Relaxed structures from a DFT study of As on Zr's site in Pb2ZrTiO6 (R3m)

They can include metastable forms and reference structures, such as a clean host or a free molecule. Learned potentials proposed many of the starting structures, and made any amorphous part.

A periodic cell (AsO78Pb26Ti13Zr12, charge -1), relaxed in r2SCAN:
130
Lattice="11.4679 -3.3105 4.7477 8.6009 1.6552 -9.4954 2.867 8.2762 9.4954" pbc="T T T"
O 9.971 2.401 -7.599
Ti 8.6 1.649 -6.207
O 7.154 0.828 -5.297
O 10.036 0.807 -5.299
O 12.9 0.801 -5.323
O 15.763 0.814 -5.255
O 8.613 3.314 -5.307
Pb 11.471 3.328 -4.765
Zr 11.46 -0.001 -3.84
Zr 17.209 -0.008 -3.834
Zr 8.593 4.957 -3.842
O 12.992 -0.909 -2.872
O 5.639 1.755 -2.873
O 11.554 1.76 -2.888
O 7.02 4.143 -2.884
O 10.148 4.125 -2.879
O 12.824 4.121 -2.913
O 15.7 -0.916 -2.839
O 18.725 -0.905 -2.839
O 17.206 1.744 -2.838
Pb 14.344 1.664 -2.427
Pb 11.477 6.656 -2.422
Pb 8.601 1.655 -2.161
Ti 14.311 -1.648 -1.474
Ti 17.199 3.312 -1.455
Ti 5.654 3.359 -1.521
Ti 11.534 3.365 -1.524
O 8.573 -0.148 -0.632
O 2.88 0.019 -0.556
O 14.315 0.003 -0.567
O 4.216 2.523 -0.572
O 7.021 2.539 -0.638
O 10.167 2.541 -0.639
O 12.978 2.532 -0.596
O 18.659 2.49 -0.559
O 11.526 5.021 -0.583
O 15.788 2.453 -0.537
O 17.176 4.949 -0.515
O 10.037 7.456 -0.543
O 12.897 7.499 -0.524
Pb 17.162 0.024 -0.023
Pb 5.954 0.127 0.015
Pb 11.261 0.117 0.03
Pb 8.611 4.747 0.031
Pb 14.355 4.983 -0.011
Pb 11.489 9.904 0.005
Zr 2.904 1.63 0.91
Zr 14.274 1.663 0.88
Zr 11.442 6.602 0.893
Zr 17.209 6.656 0.903
As 8.604 1.657 1.211
O 15.784 0.766 1.841
O 5.837 -1.506 1.881
O 11.381 -1.504 1.882
O 4.475 0.828 1.892
O 12.715 0.837 1.885
O 2.861 3.4 1.888
O 14.347 3.422 1.887
O 20.067 3.407 1.901
O 7.256 5.637 1.867
O 9.952 5.635 1.873
O 18.714 5.743 1.898
O 12.985 5.757 1.891
O 15.682 5.784 1.906
O 11.461 8.351 1.912
O 7.193 0.84 2.021
O 9.995 0.828 2.03
O 8.6 3.278 2.033
Pb 14.381 -1.69 2.325
Pb 5.739 3.305 2.347
Pb 17.2 3.335 2.317
Pb 14.277 8.231 2.333
Pb 8.576 8.344 2.335
Pb 8.6 -1.665 2.36
Pb 11.479 3.319 2.352
Ti 5.721 -0.017 3.313
Ti 11.482 -0.025 3.32
Ti 20.07 4.948 3.276
Ti 8.61 4.982 3.308
Ti 14.343 4.963 3.272
O 10.033 -0.846 4.235
O 12.879 -0.849 4.211
O 5.742 1.646 4.231
O 11.47 1.641 4.228
O 17.116 1.705 4.161
O 4.317 4.127 4.178
O 12.901 4.123 4.182
O 18.626 4.137 4.195
O 7.172 4.156 4.225
O 10.043 4.154 4.225
O 15.77 4.176 4.215
O 8.59 6.633 4.168
O 14.317 6.627 4.185
O 20.062 6.613 4.204
Pb 14.361 1.64 4.748
Pb 11.476 6.609 4.736
Pb 17.208 6.585 4.745
Pb 5.698 6.657 4.747
Pb 8.596 1.635 4.76
Zr 5.76 3.336 5.643
Zr 11.472 3.274 5.646
Zr 17.23 3.285 5.642
Zr 8.606 8.282 5.647
O 15.69 2.426 6.636
O 11.493 5.038 6.592
O 17.226 5.035 6.646
O 10.081 7.32 6.614
O 7.07 7.407 6.635
O 12.837 7.354 6.63
O 7.246 2.43 6.669
O 9.946 2.439 6.663
O 13.002 2.44 6.665
O 5.7 5.084 6.656
O 4.38 7.44 6.653
Pb 11.488 -0.003 7.095
Pb 14.354 4.947 7.074
Pb 8.602 4.968 7.086
Ti 14.339 1.66 8.024
Ti 11.472 6.53 7.981
Ti 5.745 6.631 8.032
O 12.904 0.826 8.943
O 10.027 5.699 8.915
O 12.913 5.716 8.921
O 7.166 5.783 8.943
O 15.768 5.771 8.944
O 18.623 5.783 8.937
O 14.372 3.293 8.972
Pb 11.463 3.309 9.494
Zr 14.322 4.999 10.399
O 12.815 4.092 11.394

A periodic cell (AsO36Pb12Ti6Zr5, charge -1), relaxed in r2SCAN:
60
Lattice="5.7339 -6.621 -4.7477 -2.867 8.2762 -4.7477 5.7339 6.621 4.7477" pbc="T T T"
O 4.217 2.481 -7.597
Ti 2.843 1.578 -6.229
O 5.505 -1.676 -5.287
O 4.306 0.919 -5.261
O 2.729 3.29 -5.336
O 4.344 5.687 -5.262
O 1.467 5.872 -5.301
O 7.229 6.005 -5.236
Pb 5.743 3.223 -4.832
Zr 5.717 -0.049 -3.868
Zr 2.865 4.938 -3.882
Zr 8.583 4.955 -3.923
As -0.035 9.559 -3.796
O 3.04 -3.214 -2.869
O 5.979 1.753 -2.935
O 1.217 4.244 -2.913
O 6.956 4.283 -2.913
O 3.016 6.694 -2.854
O 8.716 6.698 -2.859
O 1.26 8.742 -2.88
O 7.192 8.955 -2.867
O 4.04 9.21 -2.885
O 7.148 -1.026 -2.848
O 4.137 -0.714 -2.777
O 4.256 3.92 -2.847
Pb 5.811 -3.457 -2.49
Pb 8.613 1.548 -2.492
Pb 0.003 6.49 -2.479
Pb 5.738 6.528 -2.487
Pb 2.9 1.676 -2.316
Ti 2.876 -1.735 -1.524
Ti 8.589 -1.698 -1.494
Ti -0.084 3.279 -1.527
Ti 5.782 3.301 -1.525
Ti 2.857 8.177 -1.488
O 4.537 2.276 -0.684
O 1.413 2.687 -0.678
O 10.071 2.333 -0.551
O 5.574 4.974 -0.563
O 1.468 7.278 -0.573
O 7.199 7.319 -0.57
O 2.589 9.912 -0.613
O 4.357 12.231 -0.584
O 8.365 0.047 -0.539
O 7.278 2.678 -0.545
O 4.313 7.587 -0.531
O 2.658 -0.1 -0.407
Pb 5.718 -0.022 -0.114
Pb 5.735 9.914 -0.066
Pb 2.827 4.648 0.018
Pb 8.584 4.931 -0.039
Zr 8.57 1.616 0.872
Zr 5.707 6.588 0.891
O 5.823 8.379 1.842
O 4.251 10.573 1.849
O 7.155 5.619 1.913
O 3.086 3.501 2.034
O 4.145 5.95 1.968
Pb 5.604 3.217 2.246
Pb 5.7 6.587 4.65

A periodic cell (AsO36Pb12Ti6Zr5, charge +1), relaxed in HSE06:
60
Lattice="5.7339 -6.621 -4.7477 -2.867 8.2762 -4.7477 5.7339 6.621 4.7477" pbc="T T T"
O 4.428 2.527 -7.875
Ti 2.737 1.591 -6.17
O 4.288 0.848 -5.358
O 5.721 -1.718 -5.25
O 2.891 3.308 -5.321
O 7.112 5.717 -5.322
O 4.343 5.751 -5.341
O 1.441 5.899 -5.279
Pb 5.713 3.36 -4.789
Pb 2.972 -1.633 -4.743
Zr 5.812 0.016 -3.864
Zr 2.82 4.967 -3.878
Zr 8.597 5.031 -3.897
O 1.331 9.172 -3.127
O 7.267 -0.948 -2.853
O 4.212 -0.765 -2.883
O 1.322 4.08 -2.852
O 4.405 4.202 -2.86
O 2.878 6.763 -2.878
O 8.606 6.768 -2.865
O 5.701 1.775 -2.849
O 7.097 4.111 -2.825
O 4.167 9.11 -2.818
O 7.315 9.112 -2.84
Pb 5.947 -3.423 -2.473
Pb 2.907 1.495 -2.518
Pb 5.649 6.372 -2.457
Pb -0.027 6.918 -2.493
Pb 2.576 11.387 -2.509
Pb 8.705 1.917 -2.427
Ti 2.857 -1.783 -1.522
Ti 0.044 3.349 -1.459
Ti 5.744 3.253 -1.471
Ti 8.588 -1.516 -1.413
Ti 2.977 8.215 -1.425
O 1.415 7.492 -0.614
O 2.839 9.91 -0.567
O 8.6 -0.026 -0.45
O 2.895 0.215 -0.545
O 1.504 2.441 -0.53
O 4.22 2.469 -0.542
O 7.138 2.499 -0.523
O 10.045 2.487 -0.534
O 5.694 4.942 -0.547
O 4.282 7.44 -0.489
O 7.178 7.436 -0.479
O 4.369 12.465 -0.475
Pb 5.636 -0.011 -0.047
Pb 0.073 0.095 -0.032
Pb 2.882 4.821 -0.039
Pb 5.702 9.883 0.062
As 2.868 1.625 0.655
Zr 8.597 1.642 0.959
Zr 5.716 6.528 0.969
O 2.877 3.138 1.599
O 8.638 3.437 1.938
O 4.203 5.605 1.916
O 7.284 5.795 1.95
O 5.681 8.325 1.898
O 4.309 10.636 1.91

A periodic cell (AsO36Pb12Ti6Zr5, net moment 1 μB), relaxed in HSE06:
60
Lattice="5.7339 -6.621 -4.7477 -2.867 8.2762 -4.7477 5.7339 6.621 4.7477" pbc="T T T"
O 4.422 2.534 -7.665
O 2.998 0.153 -7.607
Ti 2.778 1.601 -6.164
O 5.66 -1.637 -5.333
O 4.332 0.863 -5.322
O 2.922 3.298 -5.305
O 1.464 5.776 -5.335
O 4.343 5.764 -5.332
O 7.175 5.805 -5.319
Pb 5.664 3.299 -4.754
Pb 2.898 -1.671 -4.74
Zr 5.765 -0.007 -3.857
Zr 2.821 4.948 -3.886
Zr 8.563 5.058 -3.895
O 7.236 -1.012 -2.886
O 4.21 -0.864 -2.885
O 5.761 1.752 -2.881
O 1.299 4.115 -2.883
O 7.116 4.102 -2.865
O 4.406 4.169 -2.882
O 2.93 6.733 -2.9
O 1.417 9.07 -2.897
O 4.192 9.094 -2.877
O 7.353 9.086 -2.845
Pb 8.649 1.896 -2.468
Pb 5.541 6.459 -2.472
Pb 5.83 -3.324 -2.417
Pb -0.059 6.656 -2.4
Pb 2.906 1.62 -2.243
Ti 2.909 -1.703 -1.503
Ti -0.012 3.34 -1.497
Ti 5.783 3.299 -1.478
Ti 8.616 -1.563 -1.439
Ti 2.905 8.253 -1.428
O 2.791 -0.101 -0.628
O 1.323 2.511 -0.61
O 4.379 2.491 -0.614
O 7.188 2.503 -0.552
O 9.996 2.481 -0.575
O 5.701 4.985 -0.592
O 1.461 7.413 -0.58
O 4.297 7.435 -0.563
O 2.863 9.881 -0.552
O 4.339 12.318 -0.576
O 8.562 -0.034 -0.514
O 7.206 7.431 -0.498
Pb 5.744 0.057 0.01
Pb 0.232 0.154 -0.032
Pb 2.877 4.815 0.009
Pb 5.66 9.945 0.008
Zr 8.667 1.625 0.91
Zr 5.711 6.587 0.912
As 2.955 1.635 1.121
O 2.928 3.21 1.838
O 4.299 10.65 1.841
O 8.623 3.388 1.859
O 4.189 5.646 1.866
O 7.177 5.644 1.877
O 5.662 8.339 1.872
Pb 5.82 3.348 2.312

A periodic cell (AsO36Pb12Ti6Zr5, charge -1), relaxed in HSE06:
60
Lattice="5.7339 -6.621 -4.7477 -2.867 8.2762 -4.7477 5.7339 6.621 4.7477" pbc="T T T"
O 3.045 0.146 -7.593
O 4.338 2.545 -7.571
Ti 2.817 1.621 -6.182
O 5.638 -1.641 -5.331
O 4.381 0.889 -5.312
O 2.924 3.304 -5.296
O 1.459 5.764 -5.327
O 4.329 5.792 -5.295
O 7.2 5.844 -5.316
Pb 5.68 3.304 -4.772
Pb 2.834 8.373 -4.675
Zr 5.725 -0.012 -3.858
Zr 2.826 4.943 -3.882
Zr 8.588 5.079 -3.905
As 0.074 9.933 -3.548
O 7.212 -1.035 -2.887
O 4.182 -0.86 -2.872
O 5.863 1.75 -2.925
O 1.304 4.125 -2.876
O 7.149 4.116 -2.902
O 4.436 4.172 -2.908
O 2.95 6.719 -2.901
O 4.179 9.108 -2.885
O 7.315 9.064 -2.825
O 1.395 8.985 -2.69
Pb 8.59 1.861 -2.49
Pb 5.516 6.532 -2.491
Pb 5.877 -3.357 -2.421
Pb -0.036 6.686 -2.395
Pb 2.892 1.65 -2.156
Ti 2.924 -1.751 -1.543
Ti -0.057 3.354 -1.517
Ti 5.819 3.352 -1.52
Ti 8.602 -1.607 -1.438
Ti 2.857 8.281 -1.417
O 2.678 -0.193 -0.682
O 4.497 2.493 -0.713
O 1.263 2.502 -0.634
O 7.249 2.548 -0.58
O 9.997 2.468 -0.592
O 5.749 5.014 -0.629
O 4.343 7.431 -0.603
O 4.339 12.232 -0.623
O 8.527 -0.028 -0.549
O 1.536 7.295 -0.525
O 7.263 7.421 -0.489
O 2.866 9.833 -0.483
Pb 0.285 0.21 -0.046
Pb 2.816 4.881 0.036
Pb 8.573 4.93 -0.022
Pb 5.657 9.951 -0.015
Zr 8.668 1.604 0.877
Zr 5.708 6.618 0.868
O 8.641 3.37 1.818
O 4.183 5.648 1.827
O 7.12 5.554 1.836
O 4.321 10.658 1.826
O 5.671 8.337 1.858
O 2.858 3.237 2.029
Pb 5.813 3.443 2.271

A periodic cell (AsO36Pb12Ti6Zr5, charge +1), relaxed in DD-RSH-CAM:
60
Lattice="5.7339 -6.621 -4.7477 -2.867 8.2762 -4.7477 5.7339 6.621 4.7477" pbc="T T T"
O 4.433 2.535 -7.909
Pb 3.092 4.857 -7.188
Ti 2.726 1.587 -6.166
O 4.291 0.861 -5.374
O 4.345 5.752 -5.354
O 5.745 -1.718 -5.255
O 2.891 3.309 -5.329
O 7.106 5.715 -5.325
O 1.435 5.903 -5.281
Pb 5.704 3.352 -4.751
Pb 2.986 -1.627 -4.723
Zr 5.822 0.012 -3.854
Zr 2.807 4.974 -3.879
Zr 8.596 5.037 -3.895
O 1.327 9.181 -3.157
O 4.221 -0.775 -2.905
O 5.708 1.777 -2.855
O 1.316 4.073 -2.865
O 4.399 4.206 -2.875
O 2.87 6.762 -2.873
O 8.609 6.771 -2.866
O 7.275 -0.949 -2.847
O 7.093 4.118 -2.828
O 4.165 9.099 -2.819
O 7.315 9.106 -2.841
Pb 2.915 1.518 -2.502
Pb -0.033 6.939 -2.465
Pb 2.552 11.367 -2.488
Pb 8.72 1.931 -2.401
Pb 5.647 6.349 -2.437
Ti 2.847 -1.8 -1.533
Ti 5.75 3.248 -1.466
Ti 0.051 3.353 -1.452
Ti 8.593 -1.502 -1.406
Ti 2.984 8.205 -1.416
O 2.895 0.241 -0.557
O 1.509 2.452 -0.558
O 4.22 2.471 -0.577
O 5.678 4.939 -0.553
O 1.408 7.497 -0.622
O 2.828 9.905 -0.577
O 8.608 -0.013 -0.452
O 7.134 2.495 -0.523
O 10.051 2.492 -0.534
O 4.281 7.432 -0.488
O 7.177 7.429 -0.481
O 4.372 12.472 -0.47
Pb 5.626 -0.008 -0.026
Pb 0.079 0.106 -0.012
Pb 2.886 4.812 -0.026
Pb 5.694 9.876 0.087
As 2.868 1.621 0.636
Zr 8.592 1.627 0.97
Zr 5.718 6.525 0.978
O 2.884 3.128 1.56
O 8.635 3.43 1.939
O 4.201 5.604 1.926
O 7.291 5.785 1.937
O 5.675 8.318 1.893
O 4.305 10.632 1.901

A periodic cell (AsO36Pb12Ti6Zr5, net moment 1 μB), relaxed in DD-RSH-CAM:
60
Lattice="5.7339 -6.621 -4.7477 -2.867 8.2762 -4.7477 5.7339 6.621 4.7477" pbc="T T T"
O 4.443 2.525 -7.667
O 2.99 0.16 -7.608
O 1.633 2.477 -7.6
Ti 2.774 1.603 -6.158
O 5.674 -1.64 -5.344
O 4.32 0.853 -5.323
O 2.93 3.298 -5.31
O 1.459 5.761 -5.346
O 4.334 5.785 -5.341
O 7.171 5.804 -5.32
Pb 2.894 -1.671 -4.72
Pb 5.664 3.296 -4.73
Zr 5.766 -0.012 -3.855
Zr 2.814 4.948 -3.884
Zr 8.562 5.068 -3.894
O 7.252 -1.007 -2.895
O 4.223 -0.895 -2.894
O 5.758 1.755 -2.895
O 1.29 4.113 -2.896
O 7.117 4.101 -2.88
O 4.415 4.184 -2.898
O 2.909 6.738 -2.909
O 1.429 9.091 -2.89
O 4.19 9.079 -2.891
Pb 5.81 -3.308 -2.383
Pb 8.648 1.901 -2.449
Pb 5.538 6.451 -2.45
Pb -0.062 6.64 -2.358
Pb 2.907 1.628 -2.193
Ti 2.904 -1.712 -1.512
Ti -0.018 3.338 -1.506
Ti 5.789 3.3 -1.482
Ti 8.622 -1.56 -1.435
Ti 2.901 8.248 -1.421
O 2.799 -0.122 -0.651
O 1.307 2.503 -0.636
O 4.392 2.508 -0.636
O 7.193 2.504 -0.565
O 9.99 2.495 -0.583
O 5.711 4.984 -0.603
O 1.452 7.418 -0.587
O 4.283 7.416 -0.573
O 2.88 9.876 -0.558
O 4.331 12.326 -0.583
O 8.573 -0.029 -0.525
O 7.195 7.446 -0.506
Pb 5.754 0.058 0.026
Pb 0.245 0.166 -0.015
Pb 2.88 4.813 0.024
Pb 5.65 9.936 0.024
Zr 8.67 1.616 0.907
Zr 5.712 6.586 0.908
As 2.963 1.638 1.166
O 2.928 3.205 1.842
O 8.605 3.376 1.849
O 4.3 10.666 1.836
O 4.191 5.631 1.858
O 7.186 5.648 1.863
O 5.639 8.342 1.855
Pb 5.83 3.35 2.343

A periodic cell (AsO36Pb12Ti6Zr5, charge -1), relaxed in DD-RSH-CAM:
60
Lattice="5.7339 -6.621 -4.7477 -2.867 8.2762 -4.7477 5.7339 6.621 4.7477" pbc="T T T"
O 3.03 0.15 -7.594
O 4.38 2.527 -7.556
Pb 3 4.93 -7.136
Ti 2.815 1.624 -6.18
O 5.664 -1.639 -5.345
O 4.357 0.862 -5.304
O 2.934 3.304 -5.299
O 1.45 5.735 -5.344
O 4.316 5.817 -5.305
O 7.191 5.837 -5.313
Pb 5.681 3.301 -4.743
Pb 2.841 8.364 -4.658
Zr 5.725 -0.015 -3.854
Zr 2.816 4.942 -3.884
Zr 8.588 5.083 -3.906
As 0.083 9.932 -3.52
O 7.235 -1.022 -2.9
O 4.198 -0.904 -2.884
O 5.835 1.751 -2.928
O 1.302 4.11 -2.889
O 7.15 4.106 -2.919
O 4.442 4.197 -2.917
O 2.913 6.727 -2.916
O 4.186 9.081 -2.906
O 7.343 9.088 -2.839
O 1.409 9.032 -2.686
Pb 8.594 1.858 -2.463
Pb 5.507 6.52 -2.472
Pb -0.046 6.668 -2.358
Pb 2.9 1.658 -2.098
Ti 2.922 -1.756 -1.552
Ti -0.06 3.354 -1.529
Ti 5.825 3.354 -1.526
Ti 8.609 -1.61 -1.439
Ti 2.848 8.28 -1.409
O 2.699 -0.203 -0.702
O 1.244 2.485 -0.66
O 4.491 2.535 -0.719
O 8.547 -0.027 -0.561
O 7.245 2.54 -0.59
O 9.987 2.487 -0.601
O 5.772 5.02 -0.642
O 4.312 7.398 -0.61
O 4.325 12.254 -0.628
O 1.507 7.324 -0.535
O 7.239 7.453 -0.505
O 2.891 9.829 -0.487
Pb 0.313 0.214 -0.016
Pb 8.577 4.927 -0.009
Pb 5.652 9.941 0.003
Pb 2.824 4.869 0.062
Zr 8.676 1.6 0.872
Zr 5.708 6.615 0.862
O 8.607 3.36 1.812
O 4.195 5.625 1.821
O 7.133 5.566 1.815
O 5.64 8.345 1.832
O 4.328 10.685 1.824
O 2.861 3.226 2.032
Pb 5.82 3.45 2.297
